Relaxed structures: FePt3Ni2

In FePt3Ni2, every Ni atom was replaced by Co or Pd. Each began in the structure of FePt3Ni2, and the atoms and the lattice relaxed within its symmetry.

FePt3Pd2 (Pmmm), held on the lattice of FePt3Ni2, spin-polarized, relaxed in PBE (VASP):
{"group": "Pmmm", "cell": {"a": 2.717, "b": 3.678, "c": 16.339}, "sites": [["Fe", "2t", 0.5, 0.5, 0.4184], ["Pd", "2t", 0.5, 0.5, 0.0854], ["Pd", "2t", 0.5, 0.5, 0.2555], ["Pt", "1a", 0, 0, 0], ["Pt", "1c", 0, 0, 0.5], ["Pt", "2q", 0, 0, 0.1704], ["Pt", "2q", 0, 0, 0.3412]]}
